Relaxed structures: SrRu2GeP

In SrRu2GeP, a fraction x of the P atoms was replaced by As. Every composition used one cell of 10 atoms with 2 of these sites, and the atoms and the lattice relaxed.

SrRu2GeP (I4mm), relaxed in GAM (VASP):
{"group": "I4mm", "cell": {"a": 4.176, "c": 10.681}, "sites": [["Ge", "2a", 0, 0, 0.3609], ["P", "2a", 0, 0, 0.6494], ["Ru", "4b", 0, 0.5, 0.2387], ["Sr", "2a", 0, 0, 0.0022]]}

SrRu2GeP (started in I4mm), relaxed in r2SCAN+SOC (our DFT code):
{"group": "Fmm2", "cell": {"a": 5.895, "b": 5.895, "c": 10.623}, "sites": [["Ge", "4a", 0, 0, 0.3596], ["P", "4a", 0, 0, 0.6475], ["Ru", "8b", 0.25, 0.25, 0.2415], ["Sr", "4a", 0, 0, 0.9998]]}

Sr2Ru4Ge2AsP (Amm2), relaxed in PBEsol (our DFT code):
{"group": "Amm2", "cell": {"a": 5.928, "b": 5.924, "c": 10.388}, "sites": [["As", "2b", 0.5, 0, 0.8668], ["Ge", "2a", 0, 0, 0.6347], ["Ge", "2b", 0.5, 0, 0.1398], ["P", "2a", 0, 0, 0.353], ["Ru", "8f", 0.2451, 0.2471, 0.256], ["Sr", "2a", 0, 0, 0.0008], ["Sr", "2b", 0.5, 0, 0.5011]]}

Sr2Ru4Ge2AsP (Amm2), relaxed in GAM (VASP):
{"group": "Amm2", "cell": {"a": 6.0, "b": 5.996, "c": 10.647}, "sites": [["As", "2b", 0.5, 0, 0.8644], ["Ge", "2a", 0, 0, 0.6383], ["Ge", "2b", 0.5, 0, 0.1421], ["P", "2a", 0, 0, 0.3451], ["Ru", "8f", 0.2446, 0.2458, 0.2577], ["Sr", "2a", 0, 0, 0.9993], ["Sr", "2b", 0.5, 0, 0.5002]]}

Sr2Ru4Ge2AsP (Amm2), relaxed in LDA (VASP):
{"group": "Amm2", "cell": {"a": 5.902, "b": 5.897, "c": 10.293}, "sites": [["As", "2b", 0.5, 0, 0.8673], ["Ge", "2a", 0, 0, 0.6337], ["Ge", "2b", 0.5, 0, 0.1391], ["P", "2a", 0, 0, 0.3546], ["Ru", "8f", 0.2451, 0.2473, 0.2559], ["Sr", "2a", 0, 0, 0.0007], ["Sr", "2b", 0.5, 0, 0.501]]}

Sr2Ru4Ge2AsP (Amm2), relaxed in r2SCAN+SOC (our DFT code):
{"group": "Amm2", "cell": {"a": 5.961, "b": 5.958, "c": 10.625}, "sites": [["As", "2b", 0.5, 0, 0.8641], ["Ge", "2a", 0, 0, 0.6398], ["Ge", "2b", 0.5, 0, 0.1434], ["P", "2a", 0, 0, 0.3485], ["Ru", "8f", 0.2455, 0.2468, 0.2558], ["Sr", "2a", 0, 0, 0.0005], ["Sr", "2b", 0.5, 0, 0.5008]]}

Sr2Ru4Ge2AsP (Amm2), relaxed in HSE06 (our DFT code):
{"group": "Amm2", "cell": {"a": 5.966, "b": 5.963, "c": 10.472}, "sites": [["As", "2b", 0.5, 0, 0.8625], ["Ge", "2a", 0, 0, 0.6415], ["Ge", "2b", 0.5, 0, 0.1444], ["P", "2a", 0, 0, 0.346], ["Ru", "8f", 0.2456, 0.2466, 0.256], ["Sr", "2a", 0, 0, 0.0007], ["Sr", "2b", 0.5, 0, 0.5011]]}

SrRu2GeAs (started in I4mm), relaxed in GAM (VASP):
{"group": "Fmm2", "cell": {"a": 6.074, "b": 6.075, "c": 10.621}, "sites": [["As", "4a", 0, 0, 0.3605], ["Ge", "4a", 0, 0, 0.6408], ["Ru", "8b", 0.25, 0.25, 0.254], ["Sr", "4a", 0, 0, 0.0009]]}
